HfThBr8 (I-4m2)

This crystal was built from ThCl4 (I41/amd) by replacing 50% of the Th by Hf in an ordered pattern, then replacing Cl by Br.

We optimised the atoms and lattice with plane-wave HSE06 in our DFT code, keeping the symmetry. We then ran r2SCAN+D3(BJ)+SOC (our DFT code) on the result. For comparison we relaxed it with r2SCAN (our DFT code).

Computing times, on virtual CPUs of a shared AMD EPYC server
Method | k-points | One run
HSE06 (our DFT code) | 5×5×5 | 48 s on 6 CPUs
r2SCAN (our DFT code) | 5×5×5 | 65 s on 1 CPU
r2SCAN+D3(BJ)+SOC (our DFT code) | 5×5×5 | 3.1 min on 8 CPUs
CAM-B3LYP+SOC (our DFT code) | 3×3×3 | 3.3 min on 6 CPUs
HSE06+BSE (VASP) | 4×4×4 | not given
One run is the wall time to compute the 10-atom cell from scratch, at fixed geometry with those k-points, plus any analysis of its bands, orbitals and charges, which differs between methods. Semilocal runs correct the energies, forces and stresses of CAM-B3LYP+SOC (our DFT code) for a coarse k-mesh, and a single run's time leaves them out. The time of a method with +BSE in its name includes its semilocal bands and screening, but not the run whose gap it borrows.

The formation energy's elemental references include the Br2 molecule.

The crystal is tetragonal (I-4m2). Its primitive cell in extended XYZ format, in Å:
10
Lattice="-7.3452 -0.0907 0 3.0444 -6.6852 0 2.1504 3.3879 6.1528" pbc="T T T"
Br 1.793 0.512 4.913
Br -0.209 -4.012 4.179
Br 3.253 -2.673 4.179
Br -1.793 -0.512 4.913
Br -2.451 -1.547 1.24
Br 1.653 -5.194 1.974
Br 1.392 -1.491 1.974
Br -1.85 -5.229 1.24
Hf -3.673 -0.045 3.076
Th 0 0 0

Property | Method and value
Band gap (eV) | HSE06 gives 3.57, r2SCAN gives 2.89, r2SCAN+D3(BJ)+SOC gives 2.71
Formation energy (eV/atom) | HSE06 gives −1.694, r2SCAN gives −1.830
Volume per atom (Å³) | HSE06 gives 30.38, r2SCAN gives 30.32
Harmonic-mean electron mass (m_e) | r2SCAN gives 1.477
Harmonic-mean hole mass (m_e) | r2SCAN gives 0.83

In HSE06 the gap is indirect. CAM-B3LYP typically makes a semiconductor's gap 2.5 eV too wide. The hybrid CAM-B3LYP+SOC in our DFT code disagrees on the band gap, giving 6.25 eV. EV93 in the program VASP disagrees on the harmonic-mean electron mass, giving 1.848 m_e.

At 0 K, HSE06 finds no imaginary vibration at the zone centre.